Relaxed structures: AlCu

The outermost plane of Al on both faces of a (110) film of AlCu was replaced by Ga, In or Sn. The film has 14 atoms in its cell. They relaxed, at the in-plane lattice that an earlier step gave it.

A (110) film of AlCu, about 14 Å thick, relaxed in PBEsol (Quantum ESPRESSO):
14
Lattice="3.2364 0 0 0 4.0098 0 0 0 24.9976" pbc="T T F"
Al 0 2.005 6.352
Cu 1.618 0 6.558
Al 0 0 8.468
Cu 1.618 2.005 8.47
Cu 1.618 0 10.495
Al 0 2.005 10.477
Al 0 0 12.499
Cu 1.618 2.005 12.499
Cu 1.618 0 14.503
Al 0 2.005 14.52
Al 0 0 16.53
Cu 1.618 2.005 16.527
Cu 1.618 0 18.439
Al 0 2.005 18.646

A (110) film of AlCu, about 14 Å thick, with Ga for the outermost Al, relaxed in PBEsol (Quantum ESPRESSO):
14
Lattice="3.2364 0 0 0 4.0098 0 0 0 25.3136" pbc="T T F"
Ga 0 2.005 6.388
Cu 1.618 0 6.744
Al 0 0 8.628
Cu 1.618 2.005 8.658
Al 0 2.005 10.634
Cu 1.618 0 10.666
Al 0 0 12.657
Cu 1.618 2.005 12.657
Cu 1.618 0 14.647
Al 0 2.005 14.679
Al 0 0 16.685
Cu 1.618 2.005 16.655
Cu 1.618 0 18.57
Ga 0 2.005 18.926

A (110) film of AlCu, about 14 Å thick, with In for the outermost Al, relaxed in PBEsol (Quantum ESPRESSO):
14
Lattice="3.2364 0 0 0 4.0098 0 0 0 25.3136" pbc="T T F"
In 0 2.005 6.069
Cu 1.618 0 6.795
Al 0 0 8.654
Cu 1.618 2.005 8.652
Al 0 2.005 10.632
Cu 1.618 0 10.68
Al 0 0 12.657
Cu 1.618 2.005 12.657
Cu 1.618 0 14.633
Al 0 2.005 14.681
Al 0 0 16.659
Cu 1.618 2.005 16.662
Cu 1.618 0 18.518
In 0 2.005 19.244

A (110) film of AlCu, about 14 Å thick, with Sn for the outermost Al, relaxed in PBEsol (Quantum ESPRESSO):
14
Lattice="3.2364 0 0 0 4.0098 0 0 0 25.3136" pbc="T T F"
Sn 0 2.005 6.055
Cu 1.618 0 6.843
Cu 1.618 2.005 8.596
Al 0 0 8.674
Al 0 2.005 10.626
Cu 1.618 0 10.684
Al 0 0 12.657
Cu 1.618 2.005 12.657
Cu 1.618 0 14.63
Al 0 2.005 14.688
Al 0 0 16.64
Cu 1.618 2.005 16.718
Cu 1.618 0 18.471
Sn 0 2.005 19.259
